Relaxed structures: CuAlO2

In CuAlO2, one Al atom in 8 was replaced by Sc or Zr. All runs used one cell of 32 atoms, in which the atoms and the lattice relaxed.

CuAlO2 (P63/mmc), relaxed in r2SCAN+SOC:
{"group": "P6_3/mmc", "cell": {"a": 2.845, "c": 11.295}, "sites": [["Al", "2a", 0, 0, 0], ["Cu", "2d", "1/3", "2/3", 0.75], ["O", "4f", "1/3", "2/3", 0.5853]]}

CuAlO2 (P63/mmc), relaxed in HSE12:
{"group": "P6_3/mmc", "cell": {"a": 2.849, "c": 11.263}, "sites": [["Al", "2a", 0, 0, 0], ["Cu", "2c", "1/3", "2/3", 0.25], ["O", "4f", "1/3", "2/3", 0.0851]]}

Sc substituting for Al in CuAlO2 (P63/mmc), 1 in 8, relaxed in r2SCAN:
{"group": "P-3m1", "cell": {"a": 5.79, "c": 11.298}, "sites": [["Al", "1b", 0, 0, 0.5], ["Al", "3e", 0, 0.5, 0], ["Al", "3f", 0, 0.5, 0.5], ["Cu", "2d", "1/3", "2/3", 0.7489], ["Cu", "6i", 0.1703, 0.3405, 0.2515], ["O", "2d", "1/3", "2/3", 0.5842], ["O", "2d", "1/3", "2/3", 0.9129], ["O", "6i", 0.1666, 0.3332, 0.416], ["O", "6i", 0.1782, 0.3565, 0.0879], ["Sc", "1a", 0, 0, 0]]}

Sc substituting for Al in CuAlO2 (P63/mmc), 1 in 8, relaxed in PBEsol:
{"group": "P-3m1", "cell": {"a": 5.795, "c": 11.266}, "sites": [["Al", "1b", 0, 0, 0.5], ["Al", "3e", 0, 0.5, 0], ["Al", "3f", 0, 0.5, 0.5], ["Cu", "2d", "1/3", "2/3", 0.7489], ["Cu", "6i", 0.1701, 0.3401, 0.2514], ["O", "2d", "1/3", "2/3", 0.5847], ["O", "2d", "1/3", "2/3", 0.9126], ["O", "6i", 0.1666, 0.3331, 0.4155], ["O", "6i", 0.1779, 0.3558, 0.0882], ["Sc", "1a", 0, 0, 0]]}

Sc substituting for Al in CuAlO2 (P63/mmc), 1 in 8, relaxed in r2SCAN+SOC:
{"group": "P-3m1", "cell": {"a": 5.79, "c": 11.298}, "sites": [["Al", "1b", 0, 0, 0.5], ["Al", "3e", 0, 0.5, 0], ["Al", "3f", 0, 0.5, 0.5], ["Cu", "2d", "1/3", "2/3", 0.7489], ["Cu", "6i", 0.1703, 0.3406, 0.2515], ["O", "2d", "1/3", "2/3", 0.5842], ["O", "2d", "1/3", "2/3", 0.9129], ["O", "6i", 0.1666, 0.3332, 0.416], ["O", "6i", 0.1782, 0.3565, 0.0879], ["Sc", "1a", 0, 0, 0]]}

Sc substituting for Al in CuAlO2 (P63/mmc), 1 in 8, relaxed in HSE12:
{"group": "P-3m1", "cell": {"a": 5.797, "c": 11.272}, "sites": [["Al", "1b", 0, 0, 0.5], ["Al", "3e", 0, 0.5, 0], ["Al", "3f", 0, 0.5, 0.5], ["Cu", "2d", "1/3", "2/3", 0.7488], ["Cu", "6i", 0.17, 0.34, 0.2516], ["O", "2d", "1/3", "2/3", 0.5841], ["O", "2d", "1/3", "2/3", 0.913], ["O", "6i", 0.1666, 0.3332, 0.4161], ["O", "6i", 0.1779, 0.3558, 0.0876], ["Sc", "1a", 0, 0, 0]]}

Sc substituting for Al in CuAlO2 (P63/mmc), 1 in 8, relaxed in HSE06:
{"group": "P-3m1", "cell": {"a": 5.808, "c": 11.293}, "sites": [["Al", "1b", 0, 0, 0.5], ["Al", "3e", 0, 0.5, 0], ["Al", "3f", 0, 0.5, 0.5], ["Cu", "2d", "1/3", "2/3", 0.7488], ["Cu", "6i", 0.17, 0.3401, 0.2515], ["O", "2d", "1/3", "2/3", 0.5841], ["O", "2d", "1/3", "2/3", 0.913], ["O", "6i", 0.1666, 0.3332, 0.4161], ["O", "6i", 0.1779, 0.3558, 0.0876], ["Sc", "1a", 0, 0, 0]]}

Zr substituting for Al in CuAlO2 (P63/mmc), 1 in 8, relaxed in r2SCAN:
{"group": "P-3m1", "cell": {"a": 5.836, "c": 11.352}, "sites": [["Al", "1b", 0, 0, 0.5], ["Al", "3e", 0, 0.5, 0], ["Al", "3f", 0, 0.5, 0.5], ["Cu", "2d", "1/3", "2/3", 0.7477], ["Cu", "6i", 0.1689, 0.3377, 0.2522], ["O", "2d", "1/3", "2/3", 0.5836], ["O", "2d", "1/3", "2/3", 0.9123], ["O", "6i", 0.1666, 0.3331, 0.4168], ["O", "6i", 0.1814, 0.3627, 0.0863], ["Zr", "1a", 0, 0, 0]]}

Zr substituting for Al in CuAlO2 (P63/mmc), 1 in 8, relaxed in PBEsol:
{"group": "P-3m1", "cell": {"a": 5.84, "c": 11.31}, "sites": [["Al", "1b", 0, 0, 0.5], ["Al", "3e", 0, 0.5, 0], ["Al", "3f", 0, 0.5, 0.5], ["Cu", "2d", "1/3", "2/3", 0.7478], ["Cu", "6i", 0.1689, 0.3378, 0.252], ["O", "2d", "1/3", "2/3", 0.5841], ["O", "2d", "1/3", "2/3", 0.9121], ["O", "6i", 0.1665, 0.333, 0.4163], ["O", "6i", 0.1811, 0.3621, 0.087], ["Zr", "1a", 0, 0, 0]]}

Zr substituting for Al in CuAlO2 (P63/mmc), 1 in 8, relaxed in r2SCAN+SOC:
{"group": "P-3m1", "cell": {"a": 5.836, "c": 11.351}, "sites": [["Al", "1b", 0, 0, 0.5], ["Al", "3e", 0, 0.5, 0], ["Al", "3f", 0, 0.5, 0.5], ["Cu", "2d", "1/3", "2/3", 0.7477], ["Cu", "6i", 0.1689, 0.3378, 0.2522], ["O", "2d", "1/3", "2/3", 0.5836], ["O", "2d", "1/3", "2/3", 0.9123], ["O", "6i", 0.1666, 0.3331, 0.4168], ["O", "6i", 0.1814, 0.3627, 0.0863], ["Zr", "1a", 0, 0, 0]]}

Zr substituting for Al in CuAlO2 (P63/mmc), 1 in 8, relaxed in HSE06:
{"group": "P-3m1", "cell": {"a": 5.849, "c": 11.376}, "sites": [["Al", "1b", 0, 0, 0.5], ["Al", "3e", 0, 0.5, 0], ["Al", "3f", 0, 0.5, 0.5], ["Cu", "2d", "1/3", "2/3", 0.7478], ["Cu", "6i", 0.1701, 0.3401, 0.2527], ["O", "2d", "1/3", "2/3", 0.5836], ["O", "2d", "1/3", "2/3", 0.9131], ["O", "6i", 0.1666, 0.3332, 0.4171], ["O", "6i", 0.1801, 0.3602, 0.0862], ["Zr", "1a", 0, 0, 0]]}
